Rb2SrCaAsP (Pm)

Rb2SrCaAsP was modelled from Rb2SrCaAs2 (P-4m2) by making a 2 + 2 superlattice of As and P (100) planes.

The geometry is from r2SCAN (VASP, 450 eV cutoff) under symmetry constraints. Values from the hybrid HSE06 (VASP) and PBEsol (VASP) follow a separate relaxation.

Computing times, on virtual CPUs of a shared Intel Xeon server
Method | k-points | One run
r2SCAN (VASP) | 5×4×3 | 3.9 min on 4 CPUs
PBEsol (VASP) | 5×4×3 | 3.8 min on 2 CPUs
DD-r2SCANH (VASP) | 3×2×2 | 1.9 min on 12 CPUs
HSE06 (VASP) | 3×2×2 | 3 min on 16 CPUs
One run is the wall time to compute the 12-atom cell from scratch, at fixed geometry with those k-points, plus any analysis of its bands, orbitals and charges, which differs between methods. One run of DD-r2SCANH (VASP) leaves out the run for its permittivity. Semilocal runs correct the energies, forces and stresses of HSE06 (VASP) for a coarse k-mesh, and a single run's time leaves them out.

The formation energy's elemental references include orthorhombic P. The HSE06 k-mesh is coarse, which can put its gap about 0.05 eV off.

The crystal is monoclinic, Pm (No. 6), with a = 7.886 Å, b = 5.257 Å, c = 10.514 Å, β = 90.1°. Its sites are Ca 1b (0.998, 1/2, 0.7536), 1b (0.002, 1/2, 0.2465); P 1b (0.181, 1/2, 0.0000), 1a (0.818, 0, 0.7503); As 1b (0.192, 1/2, 0.5006), 1a (0.809, 0, 0.2490); Rb 1b (0.616, 1/2, 0.0020), 1b (0.627, 1/2, 0.4982), 1a (0.384, 0, 0.7476), 1a (0.373, 0, 0.2521); Sr 1a (0.002, 0, 0.9974), 1a (0.998, 0, 0.5026).

At 0 K, PBEsol finds no imaginary vibration at the zone centre, though the machine-learned potential PET-OMat-S finds a vibration that is very soft or unstable.

Property | r2SCAN | HSE06 | PBEsol
Band gap (eV) | 1.63 | 1.82 | 1.16
Formation energy (eV/atom) | −0.952 | −0.849 | −0.768
Volume per atom (Å³) | 36.33 | 36.40 | 35.18
Bulk modulus (GPa) | 22 | n/a | 22
Harmonic-mean electron mass (m_e) | 0.268 | 0.247 | 0.236

In r2SCAN the gap is indirect; the valence edge is mainly As p and P p; the conduction edge is mainly As s, P s and Rb s. The hybrid DD-r2SCANH in the program VASP disagrees on the band gap, giving 2.37 eV.